Relaxed structures: Ta2TiSi2C5

Biaxial strain was applied to Ta2TiSi2C5 in the (11-20) plane. Positive strain is tensile. Indices refer to the conventional cell of the ordered crystal (P3m1). The atoms and the rest of the lattice relaxed, so that the only stress is the imposed one.

Ta2TiSi2C5 (P3m1), -1.5% biaxial strain in the (11-20) plane, relaxed in r2SCAN:
{"group": "Cm", "cell": {"a": 5.525, "b": 3.278, "c": 13.419, "beta": 90.0}, "sites": [["C", "2a", 0.002, 0, 0.5288], ["C", "2a", 0.1662, 0.5, 0.3457], ["C", "2a", 0.3298, 0, 0.1643], ["C", "2a", 0.3361, 0, 0.749], ["C", "2a", 0.4965, 0.5, 0.9606], ["Si", "2a", 0.0006, 0, 0.3875], ["Si", "2a", 0.1647, 0.5, 0.2031], ["Ta", "2a", 0.339, 0, 0.595], ["Ta", "2a", 0.4986, 0.5, 0.8066], ["Ti", "2a", 0.3331, 0, 0.0094]]}

Ta2TiSi2C5 (P3m1), -1.5% biaxial strain in the (11-20) plane, relaxed in PBEsol:
{"group": "Cm", "cell": {"a": 5.5, "b": 3.266, "c": 13.38, "beta": 90.0}, "sites": [["C", "2a", 0.0026, 0, 0.5287], ["C", "2a", 0.1663, 0.5, 0.3454], ["C", "2a", 0.3293, 0, 0.1639], ["C", "2a", 0.3362, 0, 0.7493], ["C", "2a", 0.4956, 0.5, 0.9611], ["Si", "2a", 0.0013, 0, 0.3868], ["Si", "2a", 0.1647, 0.5, 0.2021], ["Ta", "2a", 0.3395, 0, 0.5956], ["Ta", "2a", 0.4985, 0.5, 0.8076], ["Ti", "2a", 0.3326, 0, 0.0094]]}

Ta2TiSi2C5 (P3m1), -1.5% biaxial strain in the (11-20) plane, relaxed in HSE06:
{"group": "Cm", "cell": {"a": 5.519, "b": 3.275, "c": 13.364, "beta": 90.0}, "sites": [["C", "2a", 0.0017, 0, 0.5292], ["C", "2a", 0.166, 0.5, 0.3455], ["C", "2a", 0.3298, 0, 0.1636], ["C", "2a", 0.3358, 0, 0.75], ["C", "2a", 0.4969, 0.5, 0.9615], ["Si", "2a", 0.0005, 0, 0.387], ["Si", "2a", 0.1647, 0.5, 0.2027], ["Ta", "2a", 0.3393, 0, 0.5951], ["Ta", "2a", 0.4986, 0.5, 0.8065], ["Ti", "2a", 0.3334, 0, 0.0089]]}

Ta2TiSi2C5 (P3m1), -3% biaxial strain in the (11-20) plane, relaxed in r2SCAN:
{"group": "Cm", "cell": {"a": 5.441, "b": 3.328, "c": 13.214, "beta": 90.0}, "sites": [["C", "2a", 0.0056, 0, 0.5295], ["C", "2a", 0.1663, 0.5, 0.3456], ["C", "2a", 0.3252, 0, 0.1641], ["C", "2a", 0.3385, 0, 0.7504], ["C", "2a", 0.4913, 0.5, 0.9614], ["Si", "2a", 0.0026, 0, 0.3871], ["Si", "2a", 0.1623, 0.5, 0.2021], ["Ta", "2a", 0.3467, 0, 0.5949], ["Ta", "2a", 0.4958, 0.5, 0.8064], ["Ti", "2a", 0.3323, 0, 0.0084]]}

Ta2TiSi2C5 (P3m1), -3% biaxial strain in the (11-20) plane, relaxed in PBEsol:
{"group": "Cm", "cell": {"a": 5.416, "b": 3.321, "c": 13.176, "beta": 90.0}, "sites": [["C", "2a", 0.0075, 0, 0.5296], ["C", "2a", 0.1668, 0.5, 0.3454], ["C", "2a", 0.3242, 0, 0.1637], ["C", "2a", 0.3381, 0, 0.7509], ["C", "2a", 0.4892, 0.5, 0.962], ["Si", "2a", 0.0041, 0, 0.3864], ["Si", "2a", 0.1624, 0.5, 0.201], ["Ta", "2a", 0.3486, 0, 0.5956], ["Ta", "2a", 0.4947, 0.5, 0.8073], ["Ti", "2a", 0.3311, 0, 0.0082]]}

Ta2TiSi2C5 (P3m1), -3% biaxial strain in the (11-20) plane, relaxed in HSE06:
{"group": "Cm", "cell": {"a": 5.435, "b": 3.323, "c": 13.161, "beta": 90.0}, "sites": [["C", "2a", 0.0052, 0, 0.5298], ["C", "2a", 0.1663, 0.5, 0.3454], ["C", "2a", 0.3254, 0, 0.1634], ["C", "2a", 0.3378, 0, 0.7514], ["C", "2a", 0.4918, 0.5, 0.9624], ["Si", "2a", 0.0026, 0, 0.3865], ["Si", "2a", 0.1627, 0.5, 0.2017], ["Ta", "2a", 0.3468, 0, 0.5951], ["Ta", "2a", 0.4954, 0.5, 0.8064], ["Ti", "2a", 0.3326, 0, 0.008]]}

Ta2TiSi2C5 (P3m1), -4.5% biaxial strain in the (11-20) plane, relaxed in r2SCAN:
{"group": "Cm", "cell": {"a": 5.357, "b": 3.393, "c": 13.01, "beta": 90.0}, "sites": [["C", "2a", 0.0127, 0, 0.5308], ["C", "2a", 0.1685, 0.5, 0.3458], ["C", "2a", 0.32, 0, 0.1637], ["C", "2a", 0.3384, 0, 0.752], ["C", "2a", 0.4826, 0.5, 0.962], ["Si", "2a", 0.0073, 0, 0.3869], ["Si", "2a", 0.1602, 0.5, 0.201], ["Ta", "2a", 0.3585, 0, 0.5952], ["Ta", "2a", 0.4889, 0.5, 0.8058], ["Ti", "2a", 0.3297, 0, 0.0068]]}

Ta2TiSi2C5 (P3m1), -4.5% biaxial strain in the (11-20) plane, relaxed in PBEsol:
{"group": "Cm", "cell": {"a": 5.333, "b": 3.394, "c": 12.973, "beta": 90.0}, "sites": [["C", "2a", 0.0174, 0, 0.531], ["C", "2a", 0.1697, 0.5, 0.3456], ["C", "2a", 0.3182, 0, 0.1633], ["C", "2a", 0.3362, 0, 0.7526], ["C", "2a", 0.4784, 0.5, 0.9627], ["Si", "2a", 0.0103, 0, 0.3861], ["Si", "2a", 0.1602, 0.5, 0.1999], ["Ta", "2a", 0.364, 0, 0.596], ["Ta", "2a", 0.4852, 0.5, 0.8065], ["Ti", "2a", 0.3272, 0, 0.0063]]}

Ta2TiSi2C5 (P3m1), -4.5% biaxial strain in the (11-20) plane, relaxed in HSE06:
{"group": "Cm", "cell": {"a": 5.351, "b": 3.386, "c": 12.957, "beta": 90.0}, "sites": [["C", "2a", 0.0108, 0, 0.5309], ["C", "2a", 0.1683, 0.5, 0.3455], ["C", "2a", 0.3204, 0, 0.163], ["C", "2a", 0.3384, 0, 0.753], ["C", "2a", 0.484, 0.5, 0.9631], ["Si", "2a", 0.0073, 0, 0.3862], ["Si", "2a", 0.1608, 0.5, 0.2005], ["Ta", "2a", 0.3568, 0, 0.5953], ["Ta", "2a", 0.4891, 0.5, 0.806], ["Ti", "2a", 0.3308, 0, 0.0064]]}

Ta2TiSi2C5 (P3m1), -4.5% biaxial strain in the (11-20) plane, other dimensions held, relaxed in r2SCAN:
{"group": "Cm", "cell": {"a": 5.357, "b": 3.238, "c": 13.01, "beta": 90.0}, "sites": [["C", "2a", 0.0072, 0, 0.5271], ["C", "2a", 0.1666, 0.5, 0.3452], ["C", "2a", 0.3258, 0, 0.1654], ["C", "2a", 0.3366, 0, 0.749], ["C", "2a", 0.4907, 0.5, 0.9631], ["Si", "2a", 0.0033, 0, 0.3854], ["Si", "2a", 0.1632, 0.5, 0.2018], ["Ta", "2a", 0.3468, 0, 0.5943], ["Ta", "2a", 0.4957, 0.5, 0.808], ["Ti", "2a", 0.3307, 0, 0.0106]]}

Ta2TiSi2C5 (P3m1), -4.5% biaxial strain in the (11-20) plane, other dimensions held, relaxed in PBEsol:
{"group": "Cm", "cell": {"a": 5.333, "b": 3.224, "c": 12.973, "beta": 90.0}, "sites": [["C", "2a", 0.0108, 0, 0.5266], ["C", "2a", 0.1673, 0.5, 0.3448], ["C", "2a", 0.3252, 0, 0.1653], ["C", "2a", 0.3353, 0, 0.7491], ["C", "2a", 0.4876, 0.5, 0.9639], ["Si", "2a", 0.0047, 0, 0.3845], ["Si", "2a", 0.1633, 0.5, 0.2008], ["Ta", "2a", 0.35, 0, 0.5948], ["Ta", "2a", 0.4942, 0.5, 0.8092], ["Ti", "2a", 0.3282, 0, 0.011]]}

Ta2TiSi2C5 (P3m1), -4.5% biaxial strain in the (11-20) plane, other dimensions held, relaxed in HSE06:
{"group": "Cm", "cell": {"a": 5.351, "b": 3.235, "c": 12.957, "beta": 90.0}, "sites": [["C", "2a", 0.0068, 0, 0.5275], ["C", "2a", 0.1666, 0.5, 0.3451], ["C", "2a", 0.3259, 0, 0.1646], ["C", "2a", 0.3356, 0, 0.7501], ["C", "2a", 0.4915, 0.5, 0.9639], ["Si", "2a", 0.0034, 0, 0.385], ["Si", "2a", 0.1635, 0.5, 0.2014], ["Ta", "2a", 0.3469, 0, 0.5945], ["Ta", "2a", 0.4951, 0.5, 0.8078], ["Ti", "2a", 0.3313, 0, 0.01]]}
